Relaxed structures from a DFT study of interstitial Fe in WSe2 (P63/mmc)

They can include metastable forms and reference structures, such as a clean host or a free molecule. Learned potentials proposed many of the starting structures, and made any amorphous part.

A periodic cell (FeSe36W18, charge +2, atomic moments summing to 3.8 μB), relaxed in r2SCAN+rVV10:
55
Lattice="9.9001 0 0 4.95 8.5737 0 0 0 13.1509" pbc="T T T"
Fe 3.306 1.911 0.501
Se 1.557 0.906 1.678
Se 5.06 0.892 1.675
Se 8.254 0.96 1.683
Se 6.611 3.817 1.665
Se 9.895 3.819 1.666
Se 3.292 3.928 1.679
Se 4.955 6.669 1.676
Se 8.253 6.664 1.664
Se 11.549 6.667 1.672
W 3.3 1.901 3.31
W 6.61 1.926 3.345
W 9.883 1.928 3.345
W 4.974 4.76 3.338
W 8.245 4.761 3.33
W 6.608 7.595 3.339
W 9.889 7.592 3.347
W 13.191 7.613 3.336
W 11.515 4.766 3.35
Se 1.662 0.959 4.978
Se 4.941 0.956 4.983
Se 8.249 0.951 5.004
Se 3.299 3.801 4.979
Se 6.609 3.819 5.013
Se 9.892 3.819 5.016
Se 4.949 6.668 5.001
Se 8.251 6.664 5.012
Se 11.55 6.67 5.012
Se 11.537 4.771 8.149
Se 9.903 7.604 8.15
Se 3.301 1.904 8.169
Se 6.613 1.908 8.151
Se 9.884 1.906 8.15
Se 4.96 4.77 8.15
Se 8.251 4.763 8.179
Se 6.593 7.604 8.151
Se 13.197 7.617 8.171
W 1.609 0.93 9.796
W 4.999 0.927 9.798
W 8.252 0.959 9.828
W 6.596 3.81 9.828
W 9.914 3.807 9.828
W 3.301 3.865 9.798
W 4.957 6.667 9.828
W 8.253 6.683 9.828
W 11.549 6.667 9.829
Se 3.298 1.902 11.336
Se 6.602 1.899 11.487
Se 9.895 1.897 11.486
Se 4.947 4.765 11.489
Se 8.25 4.762 11.484
Se 11.548 4.766 11.493
Se 6.592 7.618 11.487
Se 9.903 7.615 11.492
Se 13.198 7.617 11.49

A periodic cell (FeSe36W18, charge +4), relaxed in r2SCAN+rVV10:
55
Lattice="9.9001 0 0 4.95 8.5737 0 0 0 13.1509" pbc="T T T"
Fe 3.292 1.918 0.554
Se 1.597 0.922 1.612
Se 5 0.92 1.625
Se 8.254 0.971 1.634
Se 6.62 3.822 1.605
Se 9.895 3.824 1.605
Se 3.297 3.893 1.615
Se 4.972 6.659 1.625
Se 8.258 6.658 1.606
Se 11.542 6.663 1.629
W 3.291 1.902 3.309
W 6.581 1.942 3.275
W 9.91 1.941 3.279
W 4.976 4.731 3.274
W 11.508 4.736 3.287
W 8.245 4.761 3.277
W 6.633 7.605 3.279
W 9.86 7.599 3.285
W 13.198 7.607 3.264
Se 1.652 0.954 4.945
Se 4.949 0.956 4.946
Se 8.25 0.951 4.923
Se 3.303 3.813 4.944
Se 4.955 6.667 4.931
Se 11.551 6.67 4.935
Se 6.612 3.817 4.962
Se 9.895 3.816 4.969
Se 8.25 6.664 4.971
Se 3.301 1.903 8.227
Se 6.608 1.905 8.204
Se 9.888 1.903 8.203
Se 4.951 4.766 8.202
Se 8.251 4.761 8.233
Se 11.544 4.766 8.201
Se 6.593 7.61 8.205
Se 9.902 7.605 8.203
Se 13.196 7.615 8.194
W 1.621 0.943 9.857
W 4.994 0.936 9.858
W 8.254 0.941 9.872
W 6.585 3.812 9.887
W 9.923 3.804 9.884
W 3.302 3.852 9.861
W 4.945 6.674 9.872
W 8.253 6.688 9.882
W 11.571 6.678 9.874
Se 3.303 1.9 11.449
Se 6.606 1.895 11.533
Se 9.889 1.892 11.531
Se 4.94 4.773 11.541
Se 8.25 4.763 11.527
Se 11.549 4.77 11.542
Se 6.583 7.618 11.53
Se 9.909 7.613 11.539
Se 13.198 7.617 11.545

A periodic cell (FeSe36W18, charge +4, atomic moments summing to 3.8 μB), relaxed in r2SCAN+rVV10:
55
Lattice="9.9001 0 0 4.95 8.5737 0 0 0 13.1509" pbc="T T T"
Fe 3.315 1.882 0.496
Se 1.573 0.875 1.735
Se 5.049 0.86 1.734
Se 8.254 0.921 1.737
Se 6.612 3.78 1.719
Se 9.894 3.78 1.718
Se 3.291 3.874 1.741
Se 4.955 6.629 1.73
Se 8.253 6.623 1.716
Se 11.549 6.627 1.725
W 3.299 1.863 3.376
W 6.609 1.892 3.402
W 9.884 1.892 3.401
W 4.973 4.722 3.396
W 8.246 4.723 3.388
W 11.511 4.728 3.406
W 6.608 7.56 3.394
W 9.884 7.553 3.402
W 13.191 7.575 3.394
Se 1.659 0.924 5.026
Se 4.946 0.921 5.028
Se 8.251 0.919 5.049
Se 3.299 3.77 5.027
Se 4.952 6.634 5.046
Se 6.61 3.786 5.061
Se 9.892 3.784 5.063
Se 8.25 6.63 5.058
Se 11.549 6.637 5.055
Se 3.298 1.902 8.142
Se 6.609 1.906 8.114
Se 9.883 1.904 8.115
Se 4.957 4.769 8.115
Se 8.248 4.761 8.14
Se 11.538 4.77 8.114
Se 6.592 7.604 8.114
Se 9.902 7.604 8.114
Se 13.196 7.617 8.133
W 1.612 0.931 9.746
W 4.998 0.931 9.749
W 3.304 3.865 9.749
W 8.254 0.96 9.775
W 6.597 3.81 9.774
W 9.914 3.81 9.773
W 4.955 6.67 9.775
W 8.255 6.684 9.773
W 11.55 6.668 9.776
Se 3.297 1.904 11.304
Se 6.604 1.901 11.437
Se 9.894 1.9 11.435
Se 4.949 4.767 11.438
Se 8.25 4.763 11.432
Se 11.547 4.768 11.442
Se 6.592 7.618 11.436
Se 9.904 7.615 11.441
Se 13.196 7.619 11.44

A periodic cell (FeSe36W18, atomic moments summing to 1.9 μB), relaxed in r2SCAN+rVV10:
55
Lattice="9.9001 0 0 4.95 8.5737 0 0 0 13.1509" pbc="T T T"
Fe 3.221 1.865 0.535
Se 1.526 0.885 1.632
Se 5.015 0.949 1.631
Se 3.323 3.865 1.636
Se 8.246 0.966 1.669
Se 6.616 3.822 1.655
Se 9.905 3.812 1.657
Se 4.955 6.661 1.669
Se 8.253 6.674 1.656
Se 11.554 6.672 1.664
W 3.308 1.906 3.301
W 6.603 1.928 3.33
W 9.877 1.915 3.338
W 4.97 4.752 3.329
W 8.255 4.765 3.318
W 11.541 4.753 3.321
W 6.599 7.595 3.336
W 9.887 7.617 3.321
W 13.196 7.62 3.321
Se 1.671 0.964 4.964
Se 4.945 0.963 4.969
Se 8.247 0.953 4.994
Se 3.305 3.801 4.969
Se 6.621 3.823 4.997
Se 9.906 3.822 4.992
Se 4.949 6.668 4.991
Se 8.265 6.67 4.991
Se 11.551 6.671 4.978
Se 3.301 1.905 8.184
Se 6.612 1.907 8.164
Se 9.893 1.903 8.171
Se 4.961 4.769 8.164
Se 8.25 4.761 8.187
Se 11.534 4.767 8.164
Se 6.596 7.613 8.169
Se 9.898 7.605 8.163
Se 13.197 7.618 8.183
W 1.638 0.946 9.826
W 4.983 0.938 9.815
W 8.255 0.962 9.839
W 3.305 3.849 9.815
W 6.599 3.809 9.837
W 9.912 3.807 9.839
W 4.961 6.669 9.838
W 8.253 6.682 9.838
W 11.546 6.667 9.835
Se 3.321 1.917 11.441
Se 6.592 1.897 11.497
Se 9.904 1.896 11.501
Se 4.943 4.759 11.497
Se 8.247 4.76 11.494
Se 11.552 4.76 11.498
Se 6.597 7.626 11.5
Se 9.9 7.621 11.498
Se 13.194 7.616 11.494

A periodic cell (FeSe36W18, charge -2), relaxed in r2SCAN+rVV10:
55
Lattice="9.9001 0 0 4.95 8.5737 0 0 0 13.1509" pbc="T T T"
Fe 3.283 1.896 0.602
Se 1.562 0.909 1.546
Se 3.316 3.889 1.547
Se 5.029 0.928 1.552
Se 6.604 3.814 1.632
Se 9.908 3.811 1.636
Se 8.253 6.677 1.636
Se 8.249 0.972 1.657
Se 4.961 6.662 1.655
Se 11.549 6.668 1.655
W 3.29 1.899 3.251
W 6.594 1.928 3.316
W 9.891 1.92 3.317
W 4.965 4.746 3.313
W 11.538 4.749 3.31
W 8.249 4.762 3.298
W 6.607 7.604 3.316
W 9.883 7.61 3.311
W 13.196 7.617 3.3
Se 1.677 0.969 4.941
Se 4.922 0.97 4.938
Se 3.302 3.779 4.94
Se 8.247 0.95 4.967
Se 6.613 3.82 4.976
Se 9.898 3.817 4.97
Se 4.947 6.668 4.966
Se 8.253 6.667 4.969
Se 11.556 6.671 4.964
Se 3.298 1.904 8.207
Se 6.603 1.909 8.188
Se 9.892 1.905 8.185
Se 4.957 4.761 8.189
Se 8.253 4.762 8.208
Se 11.542 4.763 8.189
Se 6.595 7.611 8.183
Se 9.899 7.613 8.187
Se 13.199 7.619 8.201
W 1.64 0.946 9.843
W 4.965 0.945 9.846
W 3.303 3.83 9.849
W 8.253 0.965 9.857
W 6.603 3.81 9.859
W 9.915 3.803 9.86
W 4.964 6.667 9.857
W 8.252 6.686 9.858
W 11.546 6.668 9.852
Se 6.586 1.9 11.522
Se 9.911 1.892 11.525
Se 4.943 4.755 11.52
Se 8.254 4.764 11.517
Se 11.556 4.758 11.522
Se 6.598 7.632 11.525
Se 9.899 7.627 11.521
Se 13.198 7.618 11.513
Se 3.291 1.902 11.553

A periodic cell (FeSe36W18, charge -1, atomic moments summing to 1.1 μB), relaxed in r2SCAN+rVV10:
55
Lattice="9.9001 0 0 4.95 8.5737 0 0 0 13.1509" pbc="T T T"
Fe 3.254 1.921 0.565
Se 1.534 0.868 1.583
Se 5.016 0.943 1.609
Se 6.613 3.818 1.647
Se 9.899 3.81 1.638
Se 3.335 3.913 1.586
Se 8.251 6.662 1.642
Se 8.242 0.963 1.662
Se 4.952 6.657 1.66
Se 11.55 6.673 1.651
W 3.288 1.912 3.269
W 6.605 1.933 3.33
W 9.89 1.915 3.319
W 4.978 4.756 3.333
W 8.256 4.761 3.313
W 11.543 4.753 3.304
W 6.6 7.591 3.323
W 9.884 7.612 3.309
W 13.197 7.616 3.311
Se 1.673 0.962 4.954
Se 4.926 0.967 4.951
Se 8.254 0.953 4.98
Se 3.302 3.79 4.957
Se 6.621 3.82 4.998
Se 9.908 3.812 4.978
Se 4.949 6.67 4.988
Se 8.258 6.667 4.981
Se 11.546 6.666 4.967
Se 3.301 1.903 8.195
Se 6.606 1.909 8.178
Se 9.891 1.906 8.175
Se 4.958 4.763 8.178
Se 8.253 4.763 8.195
Se 11.543 4.766 8.178
Se 6.596 7.61 8.172
Se 9.9 7.611 8.177
Se 13.199 7.619 8.191
W 1.633 0.941 9.829
W 4.972 0.94 9.837
W 8.253 0.96 9.849
W 3.303 3.835 9.835
W 6.602 3.811 9.849
W 9.912 3.805 9.849
W 4.96 6.668 9.847
W 8.251 6.681 9.849
W 11.547 6.668 9.847
Se 3.296 1.897 11.495
Se 6.594 1.901 11.511
Se 9.906 1.896 11.513
Se 4.946 4.759 11.509
Se 8.253 4.763 11.509
Se 11.554 4.76 11.512
Se 6.597 7.628 11.513
Se 9.901 7.621 11.514
Se 13.199 7.619 11.509

A periodic cell (FeSe36W18, charge +1, atomic moments summing to 2.8 μB), relaxed in r2SCAN+rVV10:
55
Lattice="9.9001 0 0 4.95 8.5737 0 0 0 13.1509" pbc="T T T"
Fe 3.299 1.906 0.478
Se 1.577 0.914 1.697
Se 5.021 0.92 1.697
Se 8.25 0.961 1.682
Se 6.608 3.817 1.673
Se 9.899 3.816 1.673
Se 3.304 3.887 1.698
Se 4.955 6.666 1.681
Se 8.252 6.668 1.672
Se 11.549 6.669 1.676
W 3.295 1.899 3.347
W 4.97 4.762 3.35
W 8.25 4.763 3.336
W 11.527 4.767 3.349
W 6.603 7.596 3.35
W 9.893 7.598 3.348
W 13.195 7.617 3.338
W 6.611 1.923 3.35
W 9.881 1.92 3.351
Se 8.249 0.95 5.009
Se 1.651 0.954 4.998
Se 4.949 0.955 4.997
Se 3.301 3.808 4.996
Se 6.612 3.819 5.015
Se 9.896 3.817 5.014
Se 4.947 6.669 5.009
Se 8.252 6.664 5.013
Se 11.554 6.671 5.01
Se 6.613 1.909 8.144
Se 9.884 1.907 8.144
Se 4.962 4.771 8.144
Se 11.536 4.771 8.143
Se 6.594 7.604 8.143
Se 9.901 7.603 8.142
Se 3.3 1.904 8.154
Se 8.25 4.763 8.169
Se 13.198 7.618 8.166
W 1.618 0.933 9.786
W 4.99 0.931 9.787
W 8.252 0.96 9.821
W 6.598 3.81 9.82
W 9.911 3.808 9.819
W 3.302 3.857 9.787
W 4.958 6.667 9.821
W 8.253 6.681 9.819
W 11.546 6.667 9.82
Se 3.299 1.904 11.345
Se 6.596 1.899 11.479
Se 9.902 1.897 11.479
Se 4.945 4.76 11.48
Se 8.25 4.762 11.479
Se 11.552 4.762 11.482
Se 6.596 7.623 11.479
Se 9.901 7.621 11.482
Se 13.197 7.617 11.482

A periodic cell (FeSe76W38, charge +2, atomic moments summing to 3.8 μB), relaxed in r2SCAN+rVV10:
115
Lattice="-11.5501 -8.5737 0 -13.2001 5.7158 0 -6.6001 0 -13.1509" pbc="T T T"
Fe -28.05 -0.95 -12.666
Se -16.619 -7.681 -11.481
Se -24.74 -4.785 -11.493
Se -21.456 -4.758 -11.49
Se -18.166 -4.753 -11.498
Se -14.839 -4.655 -11.469
Se -26.288 -1.951 -11.476
Se -23.078 -1.899 -11.485
Se -19.799 -1.9 -11.492
Se -16.51 -1.889 -11.493
Se -13.181 -1.889 -11.488
Se -9.892 -1.899 -11.489
Se -14.847 0.946 -11.495
Se -24.729 0.964 -11.494
Se -21.445 0.952 -11.49
Se -18.152 0.951 -11.494
Se -11.548 0.953 -11.494
Se -8.274 0.959 -11.487
Se -19.809 3.79 -11.491
Se -16.499 3.794 -11.503
W -14.852 -6.674 -9.847
W -18.177 -6.641 -9.816
W -26.405 -3.843 -9.828
W -23.104 -3.808 -9.826
W -19.8 -3.806 -9.827
W -16.532 -3.8 -9.824
W -13.158 -3.799 -9.816
W -14.847 -0.955 -9.829
W -24.721 -0.922 -9.812
W -21.441 -0.949 -9.821
W -18.151 -0.947 -9.826
W -11.541 -0.944 -9.823
W -8.243 -0.948 -9.825
W -23.093 1.909 -9.825
W -19.799 1.901 -9.825
W -16.499 1.904 -9.832
W -13.197 1.897 -9.827
W -9.909 1.911 -9.823
W -18.142 4.73 -9.824
Se -16.499 -7.621 -8.183
Se -21.453 -4.757 -8.163
Se -14.848 -4.769 -8.187
Se -26.403 -1.905 -8.185
Se -23.09 -1.905 -8.155
Se -19.796 -1.903 -8.159
Se -16.5 -1.9 -8.161
Se -13.192 -1.896 -8.158
Se -9.891 -1.9 -8.161
Se -14.851 0.948 -8.166
Se -21.444 0.955 -8.158
Se -18.145 0.954 -8.163
Se -11.55 0.955 -8.156
Se -8.258 0.958 -8.157
Se -19.798 3.807 -8.159
Se -16.497 3.798 -8.152
Se -13.2 3.803 -8.162
Se -18.159 -4.753 -8.147
Se -11.532 -4.751 -8.141
Se -18.146 -6.675 -4.966
Se -14.857 -6.668 -4.967
Se -11.578 -6.664 -5
Se -23.111 -3.837 -4.999
Se -19.789 -3.837 -4.998
Se -16.492 -3.815 -4.969
Se -13.204 -3.806 -4.967
Se -9.916 -3.786 -4.999
Se -21.449 -0.952 -4.989
Se -14.841 -0.953 -4.966
Se -18.12 -0.949 -4.999
Se -11.552 -0.944 -4.966
Se -8.249 -0.944 -4.968
Se -4.946 -0.946 -4.966
Se -19.782 1.928 -4.999
Se -16.494 1.907 -4.966
Se -13.205 1.898 -4.966
Se -9.901 1.899 -4.966
Se -14.857 4.759 -4.969
W -8.249 -4.706 -3.36
W -23.15 -1.934 -3.36
W -19.749 -1.933 -3.36
W -13.205 -7.621 -3.31
W -21.45 -4.758 -3.32
W -18.146 -4.769 -3.31
W -14.847 -4.766 -3.301
W -11.544 -4.765 -3.321
W -16.492 -1.906 -3.309
W -13.195 -1.904 -3.3
W -9.902 -1.899 -3.309
W -6.596 -1.9 -3.31
W -18.154 0.95 -3.32
W -14.85 0.949 -3.3
W -11.553 0.956 -3.3
W -8.247 0.956 -3.301
W -4.949 0.953 -3.299
W -16.503 3.811 -3.302
W -13.203 3.805 -3.31
Se -21.449 -0.954 -1.829
Se -11.551 -6.672 -1.661
Se -23.104 -3.81 -1.66
Se -19.795 -3.81 -1.661
Se -9.896 -3.807 -1.661
Se -6.602 -3.807 -1.66
Se -18.146 -0.956 -1.66
Se -14.848 -6.67 -1.637
Se -16.497 -3.811 -1.643
Se -13.19 -3.815 -1.644
Se -14.847 -0.957 -1.638
Se -8.249 -0.95 -1.642
Se -4.951 -0.952 -1.637
Se -11.546 -0.948 -1.637
Se -16.508 1.901 -1.644
Se -13.204 1.907 -1.637
Se -9.9 1.915 -1.644
Se -6.598 1.907 -1.637
Se -14.851 4.763 -1.643

A periodic cell (FeSe76W38, atomic moments summing to 1.9 μB), relaxed in r2SCAN+rVV10:
115
Lattice="-11.5501 -8.5737 0 -13.2001 5.7158 0 -6.6001 0 -13.1509" pbc="T T T"
Fe -28.127 -0.988 -12.633
Se -16.629 -7.694 -11.524
Se -24.747 -4.77 -11.5
Se -21.45 -4.761 -11.498
Se -18.156 -4.763 -11.503
Se -14.839 -4.697 -11.509
Se -26.339 -1.927 -11.512
Se -23.089 -1.899 -11.497
Se -19.797 -1.902 -11.501
Se -16.504 -1.898 -11.5
Se -13.188 -1.897 -11.497
Se -9.895 -1.902 -11.494
Se -24.743 0.958 -11.504
Se -21.448 0.953 -11.496
Se -18.15 0.955 -11.499
Se -14.848 0.952 -11.502
Se -11.548 0.955 -11.5
Se -8.269 0.955 -11.495
Se -19.809 3.796 -11.495
Se -16.504 3.807 -11.504
W -18.18 -6.658 -9.824
W -14.838 -6.662 -9.845
W -26.408 -3.824 -9.836
W -23.1 -3.807 -9.838
W -19.798 -3.807 -9.837
W -16.516 -3.808 -9.835
W -13.177 -3.804 -9.828
W -21.443 -0.952 -9.833
W -14.847 -0.952 -9.839
W -24.736 -0.935 -9.828
W -18.149 -0.948 -9.835
W -11.546 -0.945 -9.832
W -8.247 -0.95 -9.829
W -23.099 1.905 -9.833
W -19.801 1.903 -9.829
W -16.498 1.906 -9.838
W -13.198 1.903 -9.835
W -9.906 1.907 -9.83
W -18.155 4.733 -9.824
Se -16.49 -7.615 -8.191
Se -21.451 -4.756 -8.173
Se -18.153 -4.754 -8.164
Se -14.849 -4.765 -8.184
Se -11.542 -4.758 -8.159
Se -26.401 -1.903 -8.184
Se -23.093 -1.906 -8.17
Se -19.795 -1.903 -8.171
Se -16.497 -1.902 -8.174
Se -13.197 -1.897 -8.169
Se -9.898 -1.904 -8.17
Se -21.45 0.951 -8.168
Se -18.144 0.954 -8.172
Se -14.849 0.952 -8.174
Se -11.552 0.957 -8.166
Se -8.26 0.954 -8.159
Se -19.804 3.805 -8.159
Se -16.494 3.804 -8.164
Se -13.199 3.811 -8.175
Se -18.146 -6.673 -4.961
Se -14.851 -6.668 -4.959
Se -11.562 -6.664 -4.98
Se -23.103 -3.823 -4.98
Se -19.793 -3.83 -4.986
Se -16.495 -3.813 -4.963
Se -13.202 -3.807 -4.961
Se -9.914 -3.794 -4.986
Se -21.446 -0.95 -4.979
Se -14.842 -0.951 -4.961
Se -18.127 -0.947 -4.989
Se -11.552 -0.946 -4.96
Se -8.25 -0.948 -4.962
Se -4.944 -0.946 -4.962
Se -19.783 1.922 -4.989
Se -16.493 1.909 -4.961
Se -13.201 1.905 -4.959
Se -9.9 1.903 -4.96
Se -14.849 4.764 -4.96
W -13.198 -7.618 -3.299
W -21.447 -4.757 -3.309
W -18.149 -4.766 -3.303
W -14.848 -4.764 -3.296
W -11.544 -4.763 -3.309
W -8.246 -4.725 -3.343
W -23.118 -1.915 -3.331
W -19.765 -1.921 -3.343
W -16.495 -1.902 -3.305
W -13.197 -1.903 -3.295
W -9.902 -1.902 -3.302
W -6.595 -1.903 -3.305
W -18.152 0.952 -3.312
W -14.848 0.952 -3.295
W -11.55 0.956 -3.294
W -8.248 0.954 -3.297
W -4.947 0.954 -3.294
W -16.498 3.813 -3.297
W -13.196 3.812 -3.299
Se -6.605 -3.812 -1.651
Se -18.153 -0.956 -1.651
Se -21.425 -0.938 -1.729
Se -14.846 -6.668 -1.631
Se -11.538 -6.67 -1.645
Se -23.096 -3.799 -1.645
Se -19.797 -3.801 -1.65
Se -16.5 -3.808 -1.638
Se -13.192 -3.813 -1.637
Se -9.89 -3.812 -1.65
Se -14.85 -0.954 -1.633
Se -11.547 -0.951 -1.632
Se -8.248 -0.954 -1.637
Se -4.95 -0.954 -1.633
Se -16.506 1.903 -1.638
Se -13.201 1.909 -1.631
Se -9.898 1.914 -1.636
Se -6.599 1.907 -1.633
Se -14.848 4.765 -1.634

A periodic cell (FeSe76W38, charge -2), relaxed in r2SCAN+rVV10:
115
Lattice="-11.5501 -8.5737 0 -13.2001 5.7158 0 -6.6001 0 -13.1509" pbc="T T T"
Fe -28.051 -0.95 -12.555
Se -16.578 -7.665 -11.633
Se -14.848 -4.672 -11.63
Se -26.322 -1.948 -11.629
Se -24.752 -4.769 -11.518
Se -21.451 -4.761 -11.521
Se -18.151 -4.758 -11.543
Se -23.096 -1.898 -11.516
Se -19.798 -1.902 -11.52
Se -16.506 -1.902 -11.516
Se -13.19 -1.902 -11.518
Se -9.899 -1.901 -11.519
Se -24.749 0.957 -11.539
Se -21.451 0.955 -11.521
Se -18.15 0.956 -11.521
Se -14.848 0.952 -11.52
Se -11.548 0.955 -11.523
Se -8.253 0.961 -11.517
Se -19.797 3.806 -11.518
Se -16.5 3.811 -11.54
W -14.85 -6.668 -9.914
W -18.149 -6.644 -9.86
W -26.414 -3.82 -9.859
W -23.102 -3.808 -9.86
W -19.8 -3.809 -9.863
W -16.518 -3.818 -9.858
W -13.182 -3.815 -9.858
W -21.445 -0.951 -9.855
W -14.847 -0.954 -9.861
W -24.749 -0.929 -9.857
W -18.151 -0.946 -9.854
W -11.547 -0.944 -9.854
W -8.245 -0.95 -9.861
W -23.099 1.908 -9.861
W -19.802 1.904 -9.854
W -16.499 1.907 -9.862
W -13.195 1.903 -9.855
W -9.904 1.907 -9.855
W -18.135 4.755 -9.858
Se -16.477 -7.605 -8.225
Se -21.449 -4.758 -8.197
Se -18.152 -4.758 -8.195
Se -14.85 -4.788 -8.225
Se -11.548 -4.758 -8.194
Se -26.423 -1.891 -8.225
Se -23.105 -1.903 -8.197
Se -19.798 -1.907 -8.193
Se -16.495 -1.908 -8.198
Se -13.2 -1.907 -8.195
Se -9.896 -1.903 -8.196
Se -21.453 0.954 -8.192
Se -18.147 0.958 -8.193
Se -14.85 0.952 -8.197
Se -11.548 0.957 -8.188
Se -8.242 0.956 -8.197
Se -19.795 3.817 -8.196
Se -16.5 3.809 -8.194
Se -13.203 3.816 -8.197
Se -18.149 -6.67 -4.955
Se -14.852 -6.666 -4.954
Se -11.56 -6.664 -4.969
Se -23.102 -3.819 -4.968
Se -19.798 -3.818 -4.965
Se -16.502 -3.81 -4.953
Se -13.2 -3.811 -4.951
Se -9.908 -3.804 -4.968
Se -14.848 -0.952 -4.954
Se -11.553 -0.951 -4.953
Se -8.251 -0.952 -4.954
Se -18.143 -0.949 -4.965
Se -4.948 -0.949 -4.954
Se -19.793 1.913 -4.969
Se -16.501 1.906 -4.951
Se -13.202 1.904 -4.953
Se -9.901 1.907 -4.952
Se -14.849 4.766 -4.956
Se -21.451 -0.951 -4.949
W -13.2 -7.617 -3.293
W -21.45 -4.754 -3.295
W -18.155 -4.766 -3.292
W -14.852 -4.763 -3.289
W -11.543 -4.767 -3.295
W -8.25 -4.742 -3.308
W -23.117 -1.915 -3.308
W -19.785 -1.913 -3.305
W -16.499 -1.899 -3.292
W -13.201 -1.903 -3.288
W -9.903 -1.907 -3.293
W -6.598 -1.908 -3.293
W -18.159 0.95 -3.295
W -14.85 0.951 -3.289
W -11.551 0.953 -3.289
W -8.249 0.953 -3.29
W -4.95 0.954 -3.289
W -16.498 3.814 -3.291
W -13.196 3.812 -3.293
Se -14.849 -6.668 -1.624
Se -11.542 -6.672 -1.629
Se -23.099 -3.8 -1.629
Se -19.801 -3.801 -1.628
Se -16.504 -3.808 -1.628
Se -13.195 -3.813 -1.628
Se -9.893 -3.816 -1.63
Se -6.608 -3.816 -1.629
Se -21.454 -0.952 -1.611
Se -18.157 -0.955 -1.628
Se -14.851 -0.952 -1.622
Se -11.548 -0.953 -1.625
Se -8.25 -0.955 -1.628
Se -4.95 -0.953 -1.626
Se -16.505 1.904 -1.629
Se -13.2 1.908 -1.625
Se -9.9 1.912 -1.628
Se -6.601 1.906 -1.623
Se -14.846 4.766 -1.627

A periodic cell (FeSe76W38, charge -1, atomic moments summing to 1.1 μB), relaxed in r2SCAN+rVV10:
115
Lattice="-11.5501 -8.5737 0 -13.2001 5.7158 0 -6.6001 0 -13.1509" pbc="T T T"
Fe -28.085 -0.923 -12.599
Se -16.605 -7.709 -11.573
Se -14.823 -4.625 -11.569
Se -24.753 -4.77 -11.5
Se -21.453 -4.762 -11.504
Se -18.157 -4.757 -11.523
Se -26.346 -1.938 -11.542
Se -23.096 -1.899 -11.501
Se -19.801 -1.902 -11.504
Se -16.507 -1.892 -11.502
Se -13.185 -1.888 -11.498
Se -9.897 -1.902 -11.497
Se -24.74 0.964 -11.512
Se -21.45 0.953 -11.498
Se -18.152 0.953 -11.5
Se -14.849 0.952 -11.5
Se -11.55 0.955 -11.501
Se -8.264 0.955 -11.502
Se -19.807 3.794 -11.498
Se -16.503 3.799 -11.513
W -14.862 -6.659 -9.889
W -18.157 -6.653 -9.848
W -26.418 -3.831 -9.836
W -23.103 -3.808 -9.842
W -19.8 -3.809 -9.844
W -16.514 -3.81 -9.846
W -13.171 -3.796 -9.831
W -21.448 -0.954 -9.835
W -14.848 -0.954 -9.838
W -8.246 -0.951 -9.837
W -24.743 -0.926 -9.839
W -18.153 -0.949 -9.835
W -11.544 -0.944 -9.83
W -23.098 1.908 -9.835
W -19.802 1.901 -9.83
W -16.501 1.903 -9.837
W -13.198 1.903 -9.834
W -9.906 1.907 -9.835
W -18.146 4.732 -9.831
Se -16.483 -7.612 -8.203
Se -21.45 -4.757 -8.178
Se -18.15 -4.762 -8.178
Se -14.848 -4.78 -8.201
Se -11.543 -4.759 -8.163
Se -26.425 -1.891 -8.206
Se -23.106 -1.905 -8.175
Se -19.8 -1.909 -8.174
Se -16.5 -1.912 -8.177
Se -13.198 -1.899 -8.166
Se -9.895 -1.901 -8.17
Se -21.452 0.949 -8.168
Se -18.148 0.951 -8.169
Se -14.851 0.951 -8.172
Se -11.549 0.959 -8.165
Se -8.243 0.96 -8.177
Se -19.802 3.81 -8.165
Se -16.499 3.803 -8.164
Se -13.203 3.814 -8.175
Se -18.147 -6.673 -4.953
Se -14.853 -6.667 -4.952
Se -11.566 -6.665 -4.974
Se -23.102 -3.825 -4.976
Se -19.794 -3.827 -4.975
Se -16.497 -3.811 -4.954
Se -13.202 -3.808 -4.951
Se -9.909 -3.798 -4.972
Se -21.448 -0.953 -4.963
Se -14.845 -0.951 -4.953
Se -8.249 -0.951 -4.953
Se -18.132 -0.948 -4.974
Se -11.551 -0.949 -4.95
Se -4.946 -0.948 -4.953
Se -19.788 1.917 -4.975
Se -16.496 1.907 -4.952
Se -13.2 1.903 -4.951
Se -9.899 1.902 -4.951
Se -14.85 4.765 -4.954
W -13.201 -7.617 -3.291
W -21.449 -4.756 -3.299
W -18.151 -4.766 -3.293
W -14.85 -4.764 -3.287
W -11.543 -4.766 -3.3
W -8.247 -4.734 -3.323
W -23.123 -1.92 -3.323
W -19.772 -1.921 -3.325
W -16.497 -1.901 -3.293
W -13.198 -1.903 -3.286
W -9.901 -1.906 -3.29
W -6.597 -1.908 -3.293
W -18.155 0.95 -3.299
W -14.848 0.952 -3.286
W -11.55 0.954 -3.285
W -8.247 0.952 -3.288
W -4.948 0.954 -3.285
W -16.499 3.813 -3.288
W -13.195 3.811 -3.293
Se -21.441 -0.958 -1.678
Se -14.847 -6.668 -1.62
Se -11.539 -6.673 -1.635
Se -23.097 -3.8 -1.635
Se -19.799 -3.801 -1.635
Se -16.502 -3.808 -1.626
Se -13.192 -3.814 -1.628
Se -9.889 -3.817 -1.634
Se -6.607 -3.817 -1.634
Se -18.156 -0.956 -1.635
Se -14.851 -0.953 -1.621
Se -11.547 -0.952 -1.621
Se -8.248 -0.955 -1.625
Se -4.95 -0.954 -1.623
Se -16.506 1.903 -1.627
Se -13.2 1.91 -1.622
Se -9.898 1.913 -1.626
Se -6.6 1.907 -1.622
Se -14.846 4.766 -1.626
